Hexagonal La3Au2Ag3 from first principles

The starting structure is a calculated one from the Alexandria database (agm003332133).

How was it computed?
We optimised the atoms and lattice with plane-wave r2SCAN in our DFT code, keeping the symmetry. We then ran the hybrid HSE06 (our DFT code) on the result. For comparison we relaxed it with PBEsol (our DFT code) and the machine-learned potential PET-MAD-S 1.6.

Computing times, on virtual CPUs of a shared AMD EPYC server
Method | k-points | One run
r2SCAN (our DFT code) | 5×5×8 | 60 s on 1 CPU
r2SCAN (VASP) | 5×5×8 | not given
PBEsol (our DFT code) | 5×5×8 | 42 s on 1 CPU
r2SCAN+SOC (our DFT code) | 5×5×8 | 1.8 min on 2 CPUs
HSE06 (our DFT code) | 5×5×8 | 73 s on 8 CPUs
PET-MAD-S 1.6 | n/a | under 1 s on 1 CPU
One run is the wall time to compute the 8-atom cell from scratch, at fixed geometry with those k-points, plus any analysis of its bands, orbitals and charges, which differs between methods.

HSE06 tends to make a metal's bands too wide and its moments too large, so a GGA is often nearer to measurement. The density of states is a broadened average over interpolated bands, and can be 20% or more from the value at the Fermi level itself.

Where are the atoms?
The crystal is hexagonal (P-62m). Its primitive cell in extended XYZ format, in Å:
8
Lattice="3.8005 -6.5827 0 3.8005 6.5827 0 0 0 4.0855" pbc="T T T"
Ag 2.933 -5.081 2.043
Ag 1.735 0 2.043
Ag 2.933 5.081 2.043
La 1.458 -2.525 0
La 4.685 0 0
La 1.458 2.525 0
Au 3.801 2.194 2.043
Au 3.801 -2.194 2.043

What does the calculation predict?
Formation energy (eV/atom): r2SCAN gives −0.542, PBEsol gives −0.482, PET-MAD-S 1.6 gives −0.533
Volume per atom (Å³): r2SCAN gives 25.55, PBEsol gives 24.47, PET-MAD-S 1.6 gives 25.61
Bulk modulus (GPa): PBEsol gives 73, PET-MAD-S 1.6 gives 60
Density of states at E_F (states/eV per atom): r2SCAN gives 0.75, HSE06 gives 0.63, PBEsol gives 0.77
Shear modulus (GPa): PBEsol gives 24, PET-MAD-S 1.6 gives 20
Debye temperature from elasticity (K): PBEsol gives 183, PET-MAD-S 1.6 gives 170

It has no band gap in r2SCAN. It has none in HSE06 either.

What is known of its stability?
At 0 K, PBEsol finds no imaginary vibration at the zone centre.